Monoclinic CaLa2TiO6 from first principles

The starting structure is that of MgLa2TiO6 (P2_1/c), with Mg replaced by Ca.

Method
Structure relaxed by PBEsol in the program VASP. Also run on that structure: the hybrid PBE0 (VASP) and r2SCAN (VASP). Relaxed separately: the machine-learned potential MACE-MPA-0.

Computing times, on virtual CPUs of a shared server
Method | k-points | One run
PBEsol (VASP) | 5×4×3 | 3.8 min on 8 CPUs
r2SCAN (VASP) | 5×4×3 | 6.1 min on 8 CPUs
PBE0 (VASP) | 3×2×2 | 11 min on 16 CPUs
MACE-MPA-0 | n/a | 1 s on 1 CPU
One run is the wall time to compute the 20-atom cell from scratch, at fixed geometry with those k-points, plus any analysis of its bands, orbitals and charges, which differs between methods.

Structure
data_CaLa2TiO6
_symmetry_space_group_name_H-M 'P21/c'
_symmetry_Int_Tables_number 14
_cell_length_a 5.637
_cell_length_b 5.853
_cell_length_c 9.84
_cell_angle_alpha 90
_cell_angle_beta 124.71
_cell_angle_gamma 90
loop_
_atom_site_label
_atom_site_fract_x
_atom_site_fract_y
_atom_site_fract_z
O1 0.1606 0.4554 0.2706
O2 0.3862 0.2801 0.0645
O3 0.2717 0.8182 0.0529
Ca1 0 0 0.5
Ti1 0.5 0 0
La1 0.2626 0.0536 0.2478

Ca has 6 O at 2.28 to 2.29 Å; La has 8 O at 2.36 to 2.95 Å; Ti has 6 O at 1.96 to 1.99 Å.

Properties
Property | Method and value
Band gap (eV) | PBEsol gives 3.24, PBE0 gives 5.75, r2SCAN gives 3.71
Formation energy (eV/atom) | PBEsol gives −3.409, MACE-MPA-0 gives −3.460
Volume per atom (Å³) | PBEsol gives 13.34, MACE-MPA-0 gives 13.81
Bulk modulus (GPa) | MACE-MPA-0 gives 139
Harmonic-mean electron mass (m_e) | PBEsol gives 1.681, r2SCAN gives 1.856

In PBEsol the gap is indirect; the valence edge is mainly O p; the conduction edge is mainly Ti d.

Stability
At 0 K, MACE-MPA-0 finds no imaginary vibration in a supercell of 80 atoms.